Relaxed structures: Cd3B2Sn3C2

Biaxial strain was applied to Cd3B2Sn3C2 in the (0001) plane. Positive strain is tensile. Indices refer to the conventional cell of the ordered crystal (P-6m2). The atoms and the rest of the lattice relaxed, so that the only stress is the imposed one.

Cd3B2Sn3C2 (P-6m2), -0.8% biaxial strain in the (0001) plane, relaxed in PBE (VASP):
{"group": "P-6m2", "cell": {"a": 3.84, "c": 14.26}, "sites": [["B", "2g", 0, 0, 0.2246], ["C", "1c", "1/3", "2/3", 0], ["C", "1f", "2/3", "1/3", 0.5], ["Cd", "1a", 0, 0, 0], ["Cd", "2i", "2/3", "1/3", 0.3216], ["Sn", "1b", 0, 0, 0.5], ["Sn", "2h", "1/3", "2/3", 0.1627]]}

Cd3B2Sn3C2 (P-6m2), +0.8% biaxial strain in the (0001) plane, relaxed in PBE (VASP):
{"group": "P-6m2", "cell": {"a": 3.901, "c": 14.056}, "sites": [["B", "2g", 0, 0, 0.2259], ["C", "1c", "1/3", "2/3", 0], ["C", "1f", "2/3", "1/3", 0.5], ["Cd", "1a", 0, 0, 0], ["Cd", "2i", "2/3", "1/3", 0.3225], ["Sn", "1b", 0, 0, 0.5], ["Sn", "2h", "1/3", "2/3", 0.1638]]}

Cd3B2Sn3C2 (P-6m2), +1.6% biaxial strain in the (0001) plane, relaxed in PBE (VASP):
{"group": "P-6m2", "cell": {"a": 3.932, "c": 13.965}, "sites": [["B", "2g", 0, 0, 0.2266], ["C", "1c", "1/3", "2/3", 0], ["C", "1f", "2/3", "1/3", 0.5], ["Cd", "1a", 0, 0, 0], ["Cd", "2i", "2/3", "1/3", 0.3229], ["Sn", "1b", 0, 0, 0.5], ["Sn", "2h", "1/3", "2/3", 0.1642]]}

Cd3B2Sn3C2 (P-6m2), +1.6% biaxial strain in the (0001) plane, other dimensions held, relaxed in PBE (VASP):
{"group": "P-6m2", "cell": {"a": 3.932, "c": 14.152}, "sites": [["B", "2g", 0, 0, 0.2249], ["C", "1c", "1/3", "2/3", 0], ["C", "1f", "2/3", "1/3", 0.5], ["Cd", "1a", 0, 0, 0], ["Cd", "2i", "2/3", "1/3", 0.3221], ["Sn", "1b", 0, 0, 0.5], ["Sn", "2h", "1/3", "2/3", 0.1633]]}
